Relaxed structures: Ag2CuSn

Biaxial strain was applied to Ag2CuSn in the (001) plane. Positive strain is tensile. Indices refer to the conventional cell of the ordered crystal (Pmm2). The atoms and the rest of the lattice relaxed, so that the only stress is the imposed one.

Ag2CuSn (Pmm2), -2% biaxial strain in the (001) plane, relaxed in PBE (VASP):
{"group": "Pmm2", "cell": {"a": 4.624, "b": 5.868, "c": 5.21}, "sites": [["Ag", "1b", 0, 0.5, 0.3183], ["Ag", "1c", 0.5, 0, 0.6785], ["Ag", "2g", 0, 0.2517, 0.845], ["Cu", "2h", 0.5, 0.2463, 0.1644], ["Sn", "1a", 0, 0, 0.3234], ["Sn", "1d", 0.5, 0.5, 0.661]]}

Ag2CuSn (Pmm2), -1% biaxial strain in the (001) plane, relaxed in PBE (VASP):
{"group": "Pmm2", "cell": {"a": 4.671, "b": 5.927, "c": 5.135}, "sites": [["Ag", "1b", 0, 0.5, 0.3197], ["Ag", "1c", 0.5, 0, 0.6783], ["Ag", "2g", 0, 0.2516, 0.8422], ["Cu", "2h", 0.5, 0.2468, 0.1653], ["Sn", "1a", 0, 0, 0.3216], ["Sn", "1d", 0.5, 0.5, 0.6654]]}

Ag2CuSn (Pmm2), +1% biaxial strain in the (001) plane, relaxed in PBE (VASP):
{"group": "Pmm2", "cell": {"a": 4.765, "b": 6.047, "c": 5.017}, "sites": [["Ag", "1b", 0, 0.5, 0.3206], ["Ag", "1c", 0.5, 0, 0.6791], ["Ag", "2g", 0, 0.2512, 0.8374], ["Cu", "2h", 0.5, 0.2511, 0.1676], ["Sn", "1a", 0, 0, 0.3186], ["Sn", "1d", 0.5, 0.5, 0.6719]]}

Ag2CuSn (Pmm2), +2% biaxial strain in the (001) plane, relaxed in PBE (VASP):
{"group": "Pmm2", "cell": {"a": 4.812, "b": 6.107, "c": 4.964}, "sites": [["Ag", "1b", 0, 0.5, 0.3206], ["Ag", "1c", 0.5, 0, 0.6787], ["Ag", "2g", 0, 0.2509, 0.8353], ["Cu", "2h", 0.5, 0.2526, 0.1687], ["Sn", "1a", 0, 0, 0.3174], ["Sn", "1d", 0.5, 0.5, 0.6754]]}

Ag2CuSn (Pmm2), +2% biaxial strain in the (001) plane, other dimensions held, relaxed in PBE (VASP):
{"group": "Pmm2", "cell": {"a": 4.812, "b": 6.107, "c": 5.074}, "sites": [["Ag", "1b", 0, 0.5, 0.3203], ["Ag", "1c", 0.5, 0, 0.6806], ["Ag", "2g", 0, 0.2512, 0.8381], ["Cu", "2h", 0.5, 0.2531, 0.1665], ["Sn", "1a", 0, 0, 0.3185], ["Sn", "1d", 0.5, 0.5, 0.6713]]}
